Relaxed structures: LiAsNF

In LiAsNF, every As atom was replaced by P, Sb or Bi. Each began in the structure of LiAsNF, and the atoms and the lattice relaxed within its symmetry.

LiPNF (R3m), unstable to distortion according to a learned potential, relaxed in PBE+D3(BJ) (VASP):
{"group": "R3m", "cell": {"a": 2.817, "c": 19.35}, "sites": [["F", "3a", 0, 0, 0.2157], ["Li", "3a", 0, 0, 0.523], ["N", "3a", 0, 0, 0.7368], ["P", "3a", 0, 0, 0.0245]]}

LiPNF (R3m), held on the lattice of LiAsNF, relaxed in PBE+D3(BJ) (VASP):
{"group": "R3m", "cell": {"a": 2.99, "c": 18.828}, "sites": [["F", "3a", 0, 0, 0.2125], ["Li", "3a", 0, 0, 0.5297], ["N", "3a", 0, 0, 0.7343], ["P", "3a", 0, 0, 0.0235]]}
